Relaxed structures: RbKAgP

In RbKAgP, one Rb atom in 8 was replaced by Ca, Cs or Ba. All runs used one cell of 32 atoms, in which the atoms and the lattice relaxed.

RbKAgP (Amm2), relaxed in r2SCAN:
{"group": "Amm2", "cell": {"a": 6.023, "b": 10.096, "c": 7.836}, "sites": [["Ag", "4c", 0.2506, 0, 0.3644], ["K", "4e", 0.5, 0.1695, 0.7192], ["P", "2a", 0, 0, 0.6102], ["P", "2b", 0.5, 0, 0.118], ["Rb", "4d", 0, 0.1706, 0.0001]]}

RbKAgP (Amm2), relaxed in PBEsol:
{"group": "Amm2", "cell": {"a": 5.963, "b": 10.012, "c": 7.736}, "sites": [["Ag", "4c", 0.2505, 0, 0.3644], ["K", "4e", 0.5, 0.1703, 0.7187], ["P", "2a", 0, 0, 0.611], ["P", "2b", 0.5, 0, 0.1173], ["Rb", "4d", 0, 0.171, 0.0006]]}

RbKAgP (Amm2), relaxed in r2SCAN+D3(BJ)-ATM+SOC:
{"group": "Amm2", "cell": {"a": 5.962, "b": 10.007, "c": 7.788}, "sites": [["Ag", "4c", 0.2507, 0, 0.3642], ["K", "4e", 0.5, 0.1696, 0.7204], ["P", "2a", 0, 0, 0.6121], ["P", "2b", 0.5, 0, 0.1156], ["Rb", "4d", 0, 0.171, 0.9993]]}

RbKAgP (Amm2), relaxed in HSE06:
{"group": "Amm2", "cell": {"a": 6.101, "b": 10.156, "c": 7.841}, "sites": [["Ag", "4c", 0.2507, 0, 0.3643], ["K", "4e", 0.5, 0.17, 0.7198], ["P", "2a", 0, 0, 0.6089], ["P", "2b", 0.5, 0, 0.1189], ["Rb", "4d", 0, 0.1708, 0.9998]]}

Ca substituting for Rb in RbKAgP (Amm2), 1 in 8, relaxed in r2SCAN:
32
Lattice="5.9705 0.1814 7.7656 5.9705 -0.1814 -7.7656 0 10.0266 0.2403" pbc="T T T"
Rb 5.97 1.481 -7.651
P 5.97 9.193 -4.361
Rb 5.97 2.74 -3.776
Ca 5.97 6.261 -3.816
Ag 4.433 9.744 -2.552
Ag 7.507 9.744 -2.552
K 2.948 3.417 -1.629
K 8.993 3.417 -1.629
K 2.972 6.805 -1.555
K 8.968 6.805 -1.555
P 2.974 0.125 -0.878
P 8.967 0.125 -0.878
P 5.97 5.108 -0.862
Rb 5.97 1.774 -0.03
Rb 5.97 8.334 0.238
Ag 4.444 5.146 1.145
Ag 7.497 5.146 1.145
Ag 1.444 5.05 1.19
Ag 10.497 5.05 1.19
K 3.119 1.847 2.183
K 8.822 1.847 2.183
K 3.007 8.43 2.355
K 8.934 8.43 2.355
P 5.97 0.152 3.007
P 2.882 5.178 3.13
P 9.059 5.178 3.13
Rb 5.97 3.446 3.996
Rb 5.97 6.873 4.039
Ag 4.477 0.211 4.943
Ag 7.464 0.211 4.943
P 5.97 5.143 6.986
Rb 5.97 8.429 7.948

Ca substituting for Rb in RbKAgP (Amm2), 1 in 8, relaxed in PBEsol:
32
Lattice="5.9119 0.1647 7.6645 5.9119 -0.1647 -7.6645 0 9.9462 0.2174" pbc="T T T"
Rb 5.912 1.489 -7.571
P 5.912 9.141 -4.341
Ca 5.912 6.229 -3.788
Rb 5.912 2.743 -3.74
Ag 4.398 9.679 -2.541
Ag 7.426 9.679 -2.541
K 2.922 3.38 -1.609
K 8.902 3.38 -1.609
K 2.953 6.757 -1.545
K 8.871 6.757 -1.545
P 2.947 0.125 -0.863
P 8.877 0.125 -0.863
P 5.912 5.063 -0.85
Rb 5.912 1.755 -0.034
Rb 5.912 8.261 0.218
Ag 4.402 5.099 1.125
Ag 7.422 5.099 1.125
Ag 1.433 5.011 1.169
Ag 10.39 5.011 1.169
K 3.085 1.829 2.154
K 8.739 1.829 2.154
K 2.975 8.351 2.31
K 8.849 8.351 2.31
P 5.912 0.14 2.959
P 2.867 5.131 3.087
P 8.957 5.131 3.087
Rb 5.912 3.406 3.931
Rb 5.912 6.815 3.976
Ag 4.433 0.197 4.877
Ag 7.391 0.197 4.877
P 5.912 5.087 6.884
Rb 5.912 8.345 7.82

Ca substituting for Rb in RbKAgP (Amm2), 1 in 8, relaxed in r2SCAN+D3(BJ)-ATM+SOC:
32
Lattice="5.9067 0.1691 7.7195 5.9067 -0.1691 -7.7195 0 9.9247 0.2254" pbc="T T T"
Rb 5.907 1.482 -7.581
P 5.907 9.136 -4.378
Ca 5.907 6.216 -3.803
Rb 5.907 2.738 -3.739
Ag 4.39 9.652 -2.55
Ag 7.423 9.652 -2.55
K 2.915 3.37 -1.63
K 8.898 3.37 -1.63
K 2.931 6.729 -1.565
K 8.882 6.729 -1.565
P 2.944 0.117 -0.855
P 8.869 0.117 -0.855
P 5.907 5.061 -0.883
Rb 5.907 1.769 -0.017
Rb 5.907 8.25 0.234
Ag 4.395 5.092 1.127
Ag 7.418 5.092 1.127
Ag 1.435 4.996 1.174
Ag 10.379 4.996 1.174
K 3.061 1.818 2.167
K 8.752 1.818 2.167
K 2.987 8.334 2.317
K 8.826 8.334 2.317
P 5.907 0.147 2.977
P 2.853 5.119 3.121
P 8.961 5.119 3.121
Rb 5.907 3.406 3.965
Rb 5.907 6.801 4.01
Ag 4.429 0.203 4.917
Ag 7.385 0.203 4.917
P 5.907 5.08 6.925
Rb 5.907 8.333 7.888

Ca substituting for Rb in RbKAgP (Amm2), 1 in 8, relaxed in HSE06:
32
Lattice="6.0501 0.1636 7.7644 6.0501 -0.1636 -7.7644 0 10.0719 0.2162" pbc="T T T"
Rb 6.05 1.515 -7.66
P 6.05 9.239 -4.363
Rb 6.05 2.775 -3.781
Ca 6.05 6.317 -3.798
Ag 4.495 9.791 -2.564
Ag 7.605 9.791 -2.564
K 2.979 3.422 -1.655
K 9.121 3.422 -1.655
K 3.003 6.834 -1.579
K 9.097 6.834 -1.579
P 3.011 0.126 -0.881
P 9.09 0.126 -0.881
P 6.05 5.133 -0.876
Rb 6.05 1.785 -0.026
Rb 6.05 8.373 0.227
Ag 4.493 5.169 1.116
Ag 7.607 5.169 1.116
Ag 1.464 5.072 1.181
Ag 10.637 5.072 1.181
K 3.172 1.843 2.169
K 8.928 1.843 2.169
K 3.022 8.447 2.327
K 9.078 8.447 2.327
P 6.05 0.156 3.017
P 2.934 5.194 3.109
P 9.167 5.194 3.109
Rb 6.05 3.464 3.984
Rb 6.05 6.915 4.033
Ag 4.536 0.204 4.944
Ag 7.564 0.204 4.944
P 6.05 5.152 6.981
Rb 6.05 8.449 7.939

Cs substituting for Rb in RbKAgP (Amm2), 1 in 8, relaxed in r2SCAN:
32
Lattice="6.0354 -0.0269 7.8495 6.0354 0.0269 -7.8495 0 10.1532 -0.0354" pbc="T T T"
Rb 6.035 8.469 -7.874
P 6.035 0.142 -4.814
Rb 6.035 3.397 -3.945
Cs 6.035 6.894 -3.906
Ag 4.525 0.069 -2.879
Ag 7.546 0.069 -2.879
K 3.038 3.335 -1.731
K 9.033 3.335 -1.731
K 2.988 6.766 -1.723
K 9.083 6.766 -1.723
P 3.026 10.129 -0.981
P 9.045 10.129 -0.981
P 6.035 5.044 -0.86
Rb 6.035 1.711 0.004
Rb 6.035 8.406 -0.049
Ag 1.525 5.064 1.046
Ag 10.546 5.064 1.046
Ag 4.533 5.045 1.062
Ag 7.538 5.045 1.062
K 3.006 1.721 2.191
K 9.065 1.721 2.191
K 3.035 8.429 2.179
K 9.036 8.429 2.179
P 3.031 5.059 2.982
P 9.039 5.059 2.982
P 6.035 10.127 3.021
Rb 6.035 3.318 3.919
Rb 6.035 6.784 3.9
Ag 4.521 10.117 4.944
Ag 7.55 10.117 4.944
P 6.035 5.062 6.982
Rb 6.035 1.718 7.815

Cs substituting for Rb in RbKAgP (Amm2), 1 in 8, relaxed in PBEsol:
32
Lattice="5.9739 -0.0205 7.7481 5.9739 0.0205 -7.7481 0 10.0607 -0.0271" pbc="T T T"
Rb 5.974 8.379 -7.767
P 5.974 0.121 -4.753
Rb 5.974 3.349 -3.894
Cs 5.974 6.812 -3.856
Ag 4.479 0.055 -2.837
Ag 7.469 0.055 -2.837
K 3.003 3.3 -1.707
K 8.944 3.3 -1.707
K 2.959 6.72 -1.694
K 8.989 6.72 -1.694
P 2.993 10.04 -0.953
P 8.955 10.04 -0.953
P 5.974 5.005 -0.853
Rb 5.974 1.704 0.001
Rb 5.974 8.328 -0.046
Ag 1.504 5.02 1.034
Ag 10.444 5.02 1.034
Ag 4.485 5.002 1.051
Ag 7.462 5.002 1.051
K 2.975 1.714 2.174
K 8.972 1.714 2.174
K 3.001 8.346 2.161
K 8.947 8.346 2.161
P 2.994 5.018 2.952
P 8.954 5.018 2.952
P 5.974 10.039 2.983
Rb 5.974 6.731 3.847
Rb 5.974 3.288 3.864
Ag 4.478 10.032 4.89
Ag 7.47 10.032 4.89
P 5.974 5.021 6.883
Rb 5.974 1.712 7.718

Cs substituting for Rb in RbKAgP (Amm2), 1 in 8, relaxed in r2SCAN+D3(BJ)-ATM+SOC:
32
Lattice="5.9743 -0.0268 7.8007 5.9743 0.0268 -7.8007 0 10.0649 -0.0355" pbc="T T T"
Rb 5.974 8.391 -7.818
P 5.974 0.142 -4.8
Rb 5.974 3.365 -3.916
Cs 5.974 6.839 -3.877
Ag 4.478 0.07 -2.86
Ag 7.47 0.07 -2.86
K 3.006 3.305 -1.731
K 8.943 3.305 -1.731
K 2.96 6.709 -1.721
K 8.989 6.709 -1.721
P 2.996 10.041 -0.957
P 8.953 10.041 -0.957
P 5.974 4.999 -0.868
Rb 5.974 1.699 0.01
Rb 5.974 8.328 -0.043
Ag 1.51 5.019 1.042
Ag 10.438 5.019 1.042
Ag 4.487 5.001 1.058
Ag 7.462 5.001 1.058
K 2.979 1.707 2.166
K 8.97 1.707 2.166
K 3.001 8.354 2.155
K 8.948 8.354 2.155
P 3.002 5.015 2.983
P 8.947 5.015 2.983
P 5.974 10.038 2.987
Rb 5.974 3.285 3.902
Rb 5.974 6.729 3.883
Ag 4.474 10.028 4.915
Ag 7.474 10.028 4.915
P 5.974 5.017 6.925
Rb 5.974 1.706 7.77

Cs substituting for Rb in RbKAgP (Amm2), 1 in 8, relaxed in HSE06:
32
Lattice="6.1151 -0.0177 7.8551 6.1151 0.0177 -7.8551 0 10.2073 -0.0235" pbc="T T T"
Rb 6.115 8.502 -7.865
P 6.115 0.123 -4.803
Rb 6.115 3.397 -3.941
Cs 6.115 6.91 -3.908
Ag 4.584 0.058 -2.877
Ag 7.646 0.058 -2.877
K 3.08 3.352 -1.734
K 9.15 3.352 -1.734
K 3.025 6.816 -1.723
K 9.205 6.816 -1.723
P 3.067 10.188 -0.974
P 9.164 10.188 -0.974
P 6.115 5.074 -0.848
Rb 6.115 1.726 0.008
Rb 6.115 8.45 -0.035
Ag 1.546 5.093 1.051
Ag 4.593 5.074 1.067
Ag 7.637 5.074 1.067
Ag 10.684 5.093 1.051
K 3.043 1.738 2.193
K 9.187 1.738 2.193
K 3.082 8.472 2.183
K 9.148 8.472 2.183
P 3.071 5.09 2.98
P 9.159 5.09 2.98
P 6.115 10.181 3.051
Rb 6.115 3.335 3.932
Rb 6.115 6.823 3.91
Ag 4.578 10.178 4.964
Ag 7.652 10.178 4.964
P 6.115 5.099 7.003
Rb 6.115 1.74 7.828

Ba substituting for Rb in RbKAgP (Amm2), 1 in 8, relaxed in r2SCAN:
32
Lattice="5.9929 0.105 7.8407 5.9929 -0.105 -7.8407 0 10.0546 0.1392" pbc="T T T"
Rb 5.993 1.58 -7.8
P 5.993 9.642 -4.636
Rb 5.993 2.919 -3.84
Ba 5.993 6.468 -3.82
Ag 4.478 9.859 -2.715
Ag 7.508 9.859 -2.715
K 2.962 3.367 -1.68
K 9.023 3.367 -1.68
K 2.92 6.78 -1.577
K 9.066 6.78 -1.577
P 2.999 0.047 -0.927
P 8.987 0.047 -0.927
P 5.993 5.074 -0.797
Rb 5.993 1.744 -0.016
Rb 5.993 8.35 0.162
Ag 1.463 5.03 1.14
Ag 10.522 5.03 1.14
Ag 4.441 5.102 1.132
Ag 7.544 5.102 1.132
K 3.055 1.808 2.192
K 8.931 1.808 2.192
K 3.043 8.444 2.274
K 8.943 8.444 2.274
P 5.993 0.112 3.038
P 2.918 5.15 3.101
P 9.068 5.15 3.101
Rb 5.993 3.412 3.969
Rb 5.993 6.846 4.014
Ag 4.488 0.127 4.971
Ag 7.497 0.127 4.971
P 5.993 5.092 7.019
Rb 5.993 8.407 7.931

Ba substituting for Rb in RbKAgP (Amm2), 1 in 8, relaxed in PBEsol:
32
Lattice="5.9366 0.094 7.7464 5.9366 -0.094 -7.7464 0 9.9818 0.1244" pbc="T T T"
Rb 5.937 1.59 -7.714
P 5.937 9.554 -4.589
Rb 5.937 2.885 -3.82
Ba 5.937 6.413 -3.791
Ag 4.437 9.79 -2.689
Ag 7.436 9.79 -2.689
K 2.943 3.34 -1.658
K 8.93 3.34 -1.658
K 2.897 6.751 -1.563
K 8.976 6.751 -1.563
P 2.968 0.061 -0.908
P 8.905 0.061 -0.908
P 5.937 5.048 -0.806
Rb 5.937 1.74 -0.023
Rb 5.937 8.294 0.135
Ag 1.45 4.995 1.114
Ag 10.423 4.995 1.114
Ag 4.416 5.065 1.119
Ag 7.457 5.065 1.119
K 3.036 1.788 2.171
K 8.837 1.788 2.171
K 3.009 8.37 2.246
K 8.864 8.37 2.246
P 5.937 0.102 2.997
P 2.892 5.101 3.053
P 8.981 5.101 3.053
Rb 5.937 3.371 3.919
Rb 5.937 6.795 3.949
Ag 4.45 0.121 4.915
Ag 7.424 0.121 4.915
P 5.937 5.057 6.918
Rb 5.937 8.345 7.82

Ba substituting for Rb in RbKAgP (Amm2), 1 in 8, relaxed in r2SCAN+D3(BJ)-ATM+SOC:
32
Lattice="5.9283 0.091 7.7852 5.9283 -0.091 -7.7852 0 9.9621 0.1214" pbc="T T T"
Rb 5.928 1.584 -7.741
P 5.928 9.589 -4.647
Rb 5.928 2.92 -3.804
Ba 5.928 6.437 -3.804
Ag 4.433 9.78 -2.714
Ag 7.423 9.78 -2.714
K 2.932 3.327 -1.68
K 8.925 3.327 -1.68
K 2.891 6.713 -1.589
K 8.965 6.713 -1.589
P 2.97 0.042 -0.902
P 8.887 0.042 -0.902
P 5.928 5.03 -0.821
Rb 5.928 1.735 -0.01
Rb 5.928 8.273 0.165
Ag 1.454 4.982 1.125
Ag 10.403 4.982 1.125
Ag 4.4 5.05 1.117
Ag 7.456 5.05 1.117
K 3.006 1.779 2.166
K 8.851 1.779 2.166
K 3.013 8.354 2.232
K 8.843 8.354 2.232
P 5.928 0.106 3.003
P 2.894 5.094 3.091
P 8.963 5.094 3.091
Rb 5.928 3.37 3.943
Rb 5.928 6.781 3.983
Ag 4.437 0.117 4.937
Ag 7.419 0.117 4.937
P 5.928 5.034 6.95
Rb 5.928 8.317 7.86

Ba substituting for Rb in RbKAgP (Amm2), 1 in 8, relaxed in HSE06:
32
Lattice="6.0745 0.1152 7.8478 6.0745 -0.1152 -7.8478 0 10.1108 0.1516" pbc="T T T"
Rb 6.074 1.588 -7.797
P 6.074 9.649 -4.589
Rb 6.074 2.895 -3.855
Ba 6.074 6.474 -3.8
Ag 4.53 9.907 -2.694
Ag 7.619 9.907 -2.694
K 3.003 3.388 -1.69
K 9.146 3.388 -1.69
K 2.953 6.835 -1.576
K 9.196 6.835 -1.576
P 3.032 0.062 -0.928
P 9.116 0.062 -0.928
P 6.074 5.12 -0.786
Rb 6.074 1.765 -0.012
Rb 6.074 8.406 0.178
Ag 1.481 5.062 1.133
Ag 4.497 5.133 1.136
Ag 7.652 5.133 1.136
Ag 10.668 5.062 1.133
K 3.122 1.817 2.19
K 9.027 1.817 2.19
K 3.065 8.484 2.284
K 9.084 8.484 2.284
P 6.074 0.114 3.054
P 2.944 5.177 3.096
P 9.205 5.177 3.096
Rb 6.074 3.428 3.986
Rb 6.074 6.892 4.021
Ag 4.551 0.137 4.98
Ag 7.598 0.137 4.98
P 6.074 5.139 7.026
Rb 6.074 8.469 7.959
